Relaxed structures: LiAg7

A uniaxial stress strained LiAg7 along [110]. Positive strain is tensile. The atoms and the rest of the lattice relaxed, so that the only stress is the imposed one.

LiAg7 (Fm-3m), -1.6% uniaxial strain along [110], relaxed in LDA (VASP):
{"group": "Immm", "cell": {"a": 5.539, "b": 5.622, "c": 8.056}, "sites": [["Ag", "2a", 0, 0, 0], ["Ag", "2b", 0, 0.5, 0.5], ["Ag", "2d", 0, 0.5, 0], ["Ag", "8k", 0.25, 0.25, 0.25], ["Li", "2c", 0, 0, 0.5]]}

LiAg7 (Fm-3m), -0.8% uniaxial strain along [110], relaxed in LDA (VASP):
{"group": "Immm", "cell": {"a": 5.584, "b": 5.629, "c": 8.003}, "sites": [["Ag", "2a", 0, 0, 0], ["Ag", "2b", 0, 0.5, 0.5], ["Ag", "2d", 0, 0.5, 0], ["Ag", "8k", 0.25, 0.25, 0.25], ["Li", "2c", 0, 0, 0.5]]}

LiAg7 (Fm-3m), +0.8% uniaxial strain along [110], relaxed in LDA (VASP):
{"group": "Immm", "cell": {"a": 5.632, "b": 5.674, "c": 7.914}, "sites": [["Ag", "2a", 0, 0, 0], ["Ag", "2b", 0, 0.5, 0.5], ["Ag", "2d", 0, 0.5, 0], ["Ag", "8k", 0.25, 0.25, 0.25], ["Li", "2c", 0, 0, 0.5]]}

LiAg7 (Fm-3m), +1.6% uniaxial strain along [110], relaxed in LDA (VASP):
{"group": "Immm", "cell": {"a": 5.636, "b": 5.719, "c": 7.865}, "sites": [["Ag", "2a", 0, 0, 0], ["Ag", "2b", 0, 0.5, 0.5], ["Ag", "2d", 0, 0.5, 0], ["Ag", "8k", 0.25, 0.25, 0.25], ["Li", "2c", 0, 0, 0.5]]}

LiAg7 (Fm-3m), +1.6% uniaxial strain along [110], other dimensions held, relaxed in LDA (VASP):
{"group": "Immm", "cell": {"a": 5.629, "b": 5.719, "c": 7.96}, "sites": [["Ag", "2a", 0, 0, 0], ["Ag", "2b", 0, 0.5, 0.5], ["Ag", "2d", 0, 0.5, 0], ["Ag", "8k", 0.25, 0.25, 0.25], ["Li", "2c", 0, 0, 0.5]]}
